MgGa2S4 (P-42m)

This crystal was modelled from MgGa2Te4 (P-42m) by replacing Te by S.

Structure relaxed by HSE06 in our DFT code. Also run on that structure: the hybrid DD-r2SCANH (VASP). Relaxed separately: r2SCAN (our DFT code) and the machine-learned potential PET-OMat-S.

Computing times, on virtual CPUs of a shared AMD EPYC server
Method | k-points | One run
HSE06 (our DFT code) | 5×5×5 | 48 s on 2 CPUs
r2SCAN (our DFT code) | 5×5×5 | 20 s on 1 CPU
DD-r2SCANH (VASP) | 3×3×3 | not given
PET-OMat-S | n/a | under 1 s on 1 CPU
One run is the wall time to compute the 7-atom cell from scratch, at fixed geometry with those k-points, plus any analysis of its bands, orbitals and charges, which differs between methods. One run of DD-r2SCANH (VASP) leaves out the run for its permittivity.

The formation energy's elemental references include the S8 molecule. DD-r2SCANH is a dielectric-dependent global hybrid on r2SCAN, whose share of exact exchange is 1/ε∞. By the cell's electronic permittivity in r2SCAN, 1/ε∞ is 20.7%.

The crystal is tetragonal (P-42m). Its primitive cell in extended XYZ format, in Å:
7
Lattice="5.2065 0 0 0 5.2065 0 0 0 5.7215" pbc="T T T"
Mg 0 0 0
Ga 2.603 0 2.861
Ga 0 2.603 2.861
S 1.37 1.37 1.492
S 1.37 3.837 4.23
S 3.837 3.837 1.492
S 3.837 1.37 4.23

Mg has 4 S at 2.44 Å; Ga has 4 S at 2.30 Å.

Band gap (eV): HSE06 gives 3.22, r2SCAN gives 2.60, DD-r2SCANH gives 3.93
Formation energy (eV/atom): HSE06 gives −1.027, r2SCAN gives −1.083, PET-OMat-S gives −0.889
Volume per atom (Å³): HSE06 gives 22.16, r2SCAN gives 21.99, PET-OMat-S gives 22.52
Bulk modulus (GPa): PET-OMat-S gives 45
Harmonic-mean electron mass (m_e): r2SCAN gives 0.247
Shear modulus (GPa): PET-OMat-S gives 19
Debye temperature from elasticity (K): PET-OMat-S gives 295
Highest TO phonon at Γ (cm⁻¹): HSE06 gives 359, r2SCAN gives 358, PET-OMat-S gives 340

In HSE06 the gap is nearly direct.

At 0 K, HSE06 finds no imaginary vibration at the zone centre.